Relaxed structures: Nb3Ga

In Nb3Ga, one Ga atom in 8 was replaced by Al, Cd or Pb. All runs used one cell of 32 atoms, in which the atoms and the lattice relaxed.

Al substituting for Ga in Nb3Ga (Pm-3n), 1 in 8, relaxed in PBEsol (GPAW):
{"group": "Im-3", "cell": {"a": 10.243}, "sites": [["Al", "2a", 0, 0, 0], ["Ga", "6b", 0, 0, 0.5], ["Ga", "8c", 0.25, 0.25, 0.25], ["Nb", "24g", 0, 0.2495, 0.3756], ["Nb", "24g", 0, 0.2506, 0.1245]]}

Cd substituting for Ga in Nb3Ga (Pm-3n), 1 in 8, relaxed in PBEsol (GPAW):
{"group": "Im-3", "cell": {"a": 10.268}, "sites": [["Cd", "2a", 0, 0, 0], ["Ga", "6b", 0, 0, 0.5], ["Ga", "8c", 0.25, 0.25, 0.25], ["Nb", "24g", 0, 0.2485, 0.3741], ["Nb", "24g", 0, 0.2567, 0.125]]}

Pb substituting for Ga in Nb3Ga (Pm-3n), 1 in 8, relaxed in PBEsol (GPAW):
{"group": "Im-3", "cell": {"a": 10.288}, "sites": [["Ga", "6b", 0, 0, 0.5], ["Ga", "8c", 0.25, 0.25, 0.25], ["Nb", "24g", 0, 0.2481, 0.3753], ["Nb", "24g", 0, 0.2583, 0.1267], ["Pb", "2a", 0, 0, 0]]}
